Computed properties of LiO2I (P42/ncm)

LiO2I was derived from LiO2Cl (P42/ncm) by replacing Cl by I.

The geometry is from rev-vdW-DF2 (VASP, 520 eV cutoff) under symmetry constraints. Single-point runs followed with the hybrid HSE06+D3(BJ) (VASP). Values from the machine-learned potential SevenNet-l3i5+D3(BJ) follow a separate relaxation.

Computing times, on virtual CPUs of a shared Intel Xeon server
Method | k-points | One run
rev-vdW-DF2 (VASP) | 5×5×2 | 3.5 min on 8 CPUs
r2SCAN+D3(BJ) (VASP) | 5×5×2 | 4.1 min on 2 CPUs
HSE06+D3(BJ) (VASP) | 3×3×1 | 4.1 min on 2 CPUs
RS-DDH (VASP) | 3×3×1 | 3.3 min on 2 CPUs
SevenNet-l3i5+D3(BJ) | n/a | 1.6 s on 1 CPU
One run is the wall time to compute the 16-atom cell from scratch, at fixed geometry with those k-points, plus any analysis of its bands, orbitals and charges, which differs between methods. One run of RS-DDH (VASP) leaves out the run for its permittivity.

The cell's proportions changed by 22% as it relaxed. Spin-orbit coupling is left out of the properties listed below, though the crystal holds I. The formation energy's elemental references include the I2 molecule.

The crystal is tetragonal, P42/ncm (No. 138, origin choice 1), with a = 5.043 Å, c = 8.801 Å. Its sites are Li 4b (0, 0, 0); O 8i (0.194, 0.306, 0.097); I 4e (1/2, 0, 0.244).

Property | Method and value
Band gap (eV) | rev-vdW-DF2 gives 0.78, HSE06+D3(BJ) gives 2.06
Formation energy (eV/atom) | rev-vdW-DF2 gives −1.167, SevenNet-l3i5+D3(BJ) gives −1.109
Volume per atom (Å³) | rev-vdW-DF2 gives 13.99, SevenNet-l3i5+D3(BJ) gives 14.26
Bulk modulus (GPa) | rev-vdW-DF2 gives 42, SevenNet-l3i5+D3(BJ) gives 54
Shear modulus (GPa) | rev-vdW-DF2 gives 19, SevenNet-l3i5+D3(BJ) gives 21

In rev-vdW-DF2 the gap is direct; the valence edge is mainly I p and O p; the conduction edge is mainly O p and I p. BEEF-vdW in the program VASP disagrees on the volume per atom, giving 15.48 Å³.

At 0 K, rev-vdW-DF2 finds no imaginary vibration at the zone centre, though BEEF-vdW in the program VASP finds it unstable, with imaginary vibration at the zone centre (down to 136i cm⁻¹).